Relaxed structures: MnFeSe2

In MnFeSe2, every Mn atom was replaced by Cr, Ni, Cu or Zn. Each began in the structure of MnFeSe2, and the atoms and the lattice relaxed within its symmetry.

MnFeSe2 (P-4m2), spin-polarized, relaxed in rVV10 (our DFT code):
{"group": "P-4m2", "cell": {"a": 3.583, "c": 5.878}, "sites": [["Fe", "1b", 0.5, 0.5, 0], ["Mn", "1a", 0, 0, 0], ["Se", "2g", 0, 0.5, 0.2749]]}

MnFeSe2 (P-4m2), spin-polarized, relaxed in r2SCAN+rVV10 (VASP):
{"group": "P-4m2", "cell": {"a": 3.56, "c": 5.872}, "sites": [["Fe", "1b", 0.5, 0.5, 0], ["Mn", "1a", 0, 0, 0], ["Se", "2g", 0, 0.5, 0.2754]]}

MnFeSe2 (P-4m2), spin-polarized, relaxed in LDA (SIESTA):
{"group": "P-4m2", "cell": {"a": 3.483, "c": 5.51}, "sites": [["Fe", "1b", 0.5, 0.5, 0], ["Mn", "1a", 0, 0, 0], ["Se", "2g", 0, 0.5, 0.2847]]}

CrFeSe2 (P-4m2), spin-polarized, not the ground state, relaxed in rVV10 (our DFT code):
{"group": "P-4m2", "cell": {"a": 3.633, "c": 5.879}, "sites": [["Cr", "1a", 0, 0, 0], ["Fe", "1b", 0.5, 0.5, 0], ["Se", "2g", 0, 0.5, 0.2702]]}

CrFeSe2 (P-4m2), spin-polarized, not the ground state, relaxed in r2SCAN+rVV10 (VASP) (doubtful):
{"group": "P-4m2", "cell": {"a": 3.644, "c": 5.768}, "sites": [["Cr", "1a", 0, 0, 0], ["Fe", "1b", 0.5, 0.5, 0], ["Se", "2g", 0, 0.5, 0.2673]]}

NiFeSe2 (P-4m2), spin-polarized, not the ground state, relaxed in rVV10 (our DFT code):
{"group": "P-4m2", "cell": {"a": 3.696, "c": 5.52}, "sites": [["Fe", "1b", 0.5, 0.5, 0], ["Ni", "1a", 0, 0, 0], ["Se", "2g", 0, 0.5, 0.2702]]}

NiFeSe2 (P-4m2), spin-polarized, not the ground state, relaxed in r2SCAN+rVV10 (VASP) (doubtful):
{"group": "P-4m2", "cell": {"a": 3.773, "c": 5.46}, "sites": [["Fe", "1b", 0.5, 0.5, 0], ["Ni", "1a", 0, 0, 0], ["Se", "2g", 0, 0.5, 0.2661]]}

CuFeSe2 (P-4m2), spin-polarized, not the ground state, relaxed in r2SCAN+rVV10 (VASP):
{"group": "P-4m2", "cell": {"a": 3.886, "c": 5.506}, "sites": [["Cu", "1a", 0, 0, 0], ["Fe", "1b", 0.5, 0.5, 0], ["Se", "2g", 0, 0.5, 0.2659]]}

ZnFeSe2 (P-4m2), spin-polarized, not the ground state, relaxed in rVV10 (our DFT code):
{"group": "P-4m2", "cell": {"a": 4.047, "c": 5.491}, "sites": [["Fe", "1b", 0.5, 0.5, 0], ["Se", "2g", 0, 0.5, 0.2757], ["Zn", "1a", 0, 0, 0]]}

ZnFeSe2 (P-4m2), spin-polarized, not the ground state, relaxed in r2SCAN+rVV10 (VASP):
{"group": "P-4m2", "cell": {"a": 4.019, "c": 5.491}, "sites": [["Fe", "1b", 0.5, 0.5, 0], ["Se", "2g", 0, 0.5, 0.2685], ["Zn", "1a", 0, 0, 0]]}

ZnFeSe2 (P-4m2), spin-polarized, not the ground state, relaxed in LDA (SIESTA):
{"group": "P-4m2", "cell": {"a": 3.8, "c": 5.234}, "sites": [["Fe", "1b", 0.5, 0.5, 0], ["Se", "2g", 0, 0.5, 0.2952], ["Zn", "1a", 0, 0, 0]]}

CuFeSe2 (P-4m2), held on the lattice of MnFeSe2, spin-polarized, relaxed in rVV10 (our DFT code):
{"group": "P-4m2", "cell": {"a": 3.583, "c": 5.879}, "sites": [["Cu", "1a", 0, 0, 0], ["Fe", "1b", 0.5, 0.5, 0], ["Se", "2g", 0, 0.5, 0.2789]]}

CuFeSe2 (P-4m2), held on the lattice of MnFeSe2, spin-polarized, relaxed in r2SCAN+rVV10 (VASP) (doubtful):
{"group": "P-4m2", "cell": {"a": 3.559, "c": 5.874}, "sites": [["Cu", "1a", 0, 0, 0], ["Fe", "1b", 0.5, 0.5, 0], ["Se", "2g", 0, 0.5, 0.2751]]}
